Relaxed structures: Tl3AsS3

In strained Tl3AsS3, one As atom in 4 was replaced by P or Sn. All runs used one cell of 28 atoms, in which the atoms and the lattice normal to the strained plane relaxed.

Tl3AsS3 (R3m), under +1.6% of biaxial strain in the (0001) plane, relaxed in PBEsol (VASP):
{"group": "R3m", "cell": {"a": 9.598, "c": 6.848}, "sites": [["As", "3a", 0, 0, 0.5491], ["S", "9b", 0.2103, 0.4207, 0.3598], ["Tl", "9b", 0.2025, 0.405, 0.7989]]}

Tl3AsS3 (R3m), under +1.6% of biaxial strain in the (0001) plane, relaxed in LAK (VASP) (doubtful: it relaxed to a cell whose proportions differ from the given one's by over 8%):
{"group": "R3m", "cell": {"a": 9.598, "c": 7.691}, "sites": [["As", "3a", 0, 0, 0.5684], ["S", "9b", 0.2112, 0.4224, 0.366], ["Tl", "9b", 0.2043, 0.4086, 0.7862]]}

P substituting for As in Tl3AsS3 (R3m), under +1.6% of biaxial strain in the (0001) plane, 1 in 4, relaxed in PBEsol (VASP):
{"group": "R3m", "cell": {"a": 9.598, "c": 27.157}, "sites": [["As", "3a", 0, 0, 0.1364], ["As", "3a", 0, 0, 0.3872], ["As", "3a", 0, 0, 0.6363], ["P", "3a", 0, 0, 0.8897], ["S", "9b", 0.2102, 0.4204, 0.0898], ["S", "9b", 0.2105, 0.4209, 0.8394], ["S", "9b", 0.2105, 0.421, 0.3393], ["S", "9b", 0.2166, 0.4332, 0.5881], ["Tl", "9b", 0.2017, 0.4033, 0.1996], ["Tl", "9b", 0.202, 0.4039, 0.7003], ["Tl", "9b", 0.2024, 0.4048, 0.9502], ["Tl", "9b", 0.2042, 0.4083, 0.4517]]}

Sn substituting for As in Tl3AsS3 (R3m), under +1.6% of biaxial strain in the (0001) plane, 1 in 4, spin-polarized, relaxed in PBEsol (VASP):
{"group": "R3m", "cell": {"a": 9.598, "c": 27.516}, "sites": [["As", "3a", 0, 0, 0.1371], ["As", "3a", 0, 0, 0.3869], ["As", "3a", 0, 0, 0.6397], ["S", "9b", 0.1995, 0.399, 0.5901], ["S", "9b", 0.2102, 0.4204, 0.8395], ["S", "9b", 0.2104, 0.4208, 0.0897], ["S", "9b", 0.2108, 0.4215, 0.3425], ["Sn", "3a", 0, 0, 0.8857], ["Tl", "9b", 0.2014, 0.4028, 0.4499], ["Tl", "9b", 0.2023, 0.4046, 0.9486], ["Tl", "9b", 0.2033, 0.4066, 0.6986], ["Tl", "9b", 0.2042, 0.4084, 0.1997]]}

Sn substituting for As in Tl3AsS3 (R3m), under +1.6% of biaxial strain in the (0001) plane, 1 in 4, spin-polarized, relaxed in LAK (VASP) (doubtful: it relaxed to a cell whose proportions differ from the given one's by over 8%):
{"group": "R3m", "cell": {"a": 9.598, "c": 31.177}, "sites": [["As", "3a", 0, 0, 0.1435], ["As", "3a", 0, 0, 0.3917], ["As", "3a", 0, 0, 0.6444], ["S", "9b", 0.1994, 0.3987, 0.5911], ["S", "9b", 0.2109, 0.4219, 0.0907], ["S", "9b", 0.2113, 0.4226, 0.8426], ["S", "9b", 0.2113, 0.4227, 0.3438], ["Sn", "3a", 0, 0, 0.8923], ["Tl", "9b", 0.2033, 0.4067, 0.4455], ["Tl", "9b", 0.2041, 0.4082, 0.6954], ["Tl", "9b", 0.2043, 0.4086, 0.9463], ["Tl", "9b", 0.2056, 0.4113, 0.1955]]}
